Relaxed structures: MoAlB

One point defect at a time was put into MoAlB: Al vacancy; Mo-on-Al antisite; Mo vacancy. The perfect cell has 30 atoms. Its lattice was held, and the atoms relaxed.

A neutral Mo-on-Al antisite in MoAlB (Cmcm), 30-atom cell, relaxed in r2SCAN (VASP) (doubtful: the result may have an error that comes from the set-up or the analysis):
30
Lattice="-3.2061 0 -6.1952 6.4122 0 -3.0976 1.603 -6.9875 3.0976" pbc="T T T"
Mo 0.001 -1.217 -6.985
Mo 3.201 -1.229 -6.98
Al 1.605 -2.781 -5.45
Mo 4.81 -5.732 -5.439
Al 4.807 -2.781 -5.391
B -1.61 -0.457 -5.417
B 1.586 -0.471 -5.424
B 4.827 -0.471 -5.418
B 0 -6.497 -3.872
B 3.217 -6.49 -3.868
Al 0 -4.189 -3.872
Al 3.198 -4.226 -3.862
Mo 0 -1.283 -3.872
Mo 3.211 -1.229 -3.861
Mo 1.585 -5.753 -2.311
Mo 4.809 -5.794 -2.323
Al 1.624 -2.775 -2.308
Mo 4.809 -2.822 -2.323
B 1.61 -0.457 -2.327
B 4.809 -0.436 -2.323
B 0.006 -6.526 -0.771
B 3.2 -6.526 -0.778
B 6.401 -6.49 -0.779
Al -0.01 -4.239 -0.767
Al 3.216 -4.239 -0.782
Al 6.42 -4.226 -0.784
Mo -0.001 -1.217 -0.759
Mo 1.621 -5.753 0.762
Mo 4.809 -5.732 0.792
Al 1.582 -2.775 0.759

A neutral Mo-on-Al antisite in MoAlB (Cmcm), 30-atom cell, relaxed in PBEsol (VASP) (doubtful: the result may have an error that comes from the set-up or the analysis):
30
Lattice="-3.1891 0 -6.1842 6.3782 0 -3.0921 1.5946 -6.987 3.0921" pbc="T T T"
Mo 0.001 -1.207 -6.973
Mo 3.186 -1.221 -6.968
Mo 4.783 -5.739 -5.43
Al 1.598 -2.774 -5.446
Al 4.78 -2.774 -5.376
B -1.6 -0.454 -5.407
B 1.578 -0.469 -5.415
B 4.8 -0.469 -5.407
B 0 -6.497 -3.865
B 3.201 -6.493 -3.862
Al 0 -4.191 -3.865
Mo 0 -1.278 -3.865
Mo 3.192 -1.221 -3.854
Al 3.184 -4.23 -3.85
Mo 1.576 -5.759 -2.306
Mo 4.784 -5.801 -2.319
Al 1.618 -2.767 -2.301
Mo 4.784 -2.821 -2.319
B 1.6 -0.454 -2.323
B 4.784 -0.444 -2.319
B 0.006 -6.528 -0.77
B 3.183 -6.528 -0.776
B 6.367 -6.493 -0.777
Al -0.016 -4.245 -0.761
Al 3.205 -4.245 -0.785
Al 6.383 -4.23 -0.788
Mo -0.001 -1.207 -0.757
Mo 1.613 -5.759 0.76
Mo 4.785 -5.739 0.792
Al 1.571 -2.767 0.755
